Relaxed structures: GeSnC

The Sn and Ge atoms of GeSnC were arranged in different patterns on the sites that they share. All patterns used one cell of 12 atoms with 8 of these sites, and the atoms and the lattice relaxed.

GeSnC (Fdd2), relaxed in r2SCAN:
{"group": "Fdd2", "cell": {"a": 5.099, "b": 5.101, "c": 17.054}, "sites": [["C", "8a", 0, 0, 0.078], ["Ge", "8a", 0, 0, 0.7684], ["Sn", "8a", 0, 0, 0.4036]]}

GeSnC (Fdd2), relaxed in PBEsol:
{"group": "Fdd2", "cell": {"a": 5.037, "b": 5.038, "c": 17.275}, "sites": [["C", "8a", 0, 0, 0.0779], ["Ge", "8a", 0, 0, 0.769], ["Sn", "8a", 0, 0, 0.4031]]}

GeSnC (F222), relaxed in r2SCAN:
{"group": "F222", "cell": {"a": 5.158, "b": 5.16, "c": 16.657}, "sites": [["C", "4a", 0, 0, 0], ["C", "4d", 0.25, 0.25, 0.75], ["Ge", "8g", 0, 0, 0.3123], ["Sn", "8h", 0.25, 0.25, 0.0753]]}

GeSnC (F222), relaxed in PBEsol:
{"group": "F222", "cell": {"a": 5.038, "b": 5.039, "c": 17.281}, "sites": [["C", "4b", 0, 0, 0.5], ["C", "4d", 0.25, 0.25, 0.75], ["Ge", "8g", 0, 0, 0.1893], ["Sn", "8h", 0.25, 0.25, 0.0735]]}

GeSnC (P2/c), relaxed in r2SCAN:
{"group": "P2/c", "cell": {"a": 4.799, "b": 4.805, "c": 10.178, "beta": 91.6}, "sites": [["C", "2e", 0, 0.483, 0.25], ["C", "2f", 0.5, 0.0514, 0.75], ["Ge", "4g", 0.3023, 0.3352, 0.8535], ["Sn", "4g", 0.2846, 0.2542, 0.1215]]}

GeSnC (P2/c), relaxed in PBEsol:
{"group": "P2/c", "cell": {"a": 4.781, "b": 4.781, "c": 10.143, "beta": 91.51}, "sites": [["C", "2e", 0, 0.4759, 0.25], ["C", "2f", 0.5, 0.0574, 0.75], ["Ge", "4g", 0.3021, 0.3419, 0.8539], ["Sn", "4g", 0.2825, 0.2455, 0.121]]}

GeSnC (Imma), relaxed in r2SCAN:
{"group": "Imma", "cell": {"a": 3.176, "b": 3.523, "c": 21.743}, "sites": [["C", "4e", 0, 0.25, 0.0909], ["Ge", "4e", 0, 0.25, 0.4583], ["Sn", "4e", 0, 0.25, 0.842]]}

GeSnC (Imma), relaxed in PBEsol:
{"group": "Imma", "cell": {"a": 3.178, "b": 3.52, "c": 20.858}, "sites": [["C", "4e", 0, 0.25, 0.0947], ["Ge", "4e", 0, 0.25, 0.4565], ["Sn", "4e", 0, 0.25, 0.8359]]}
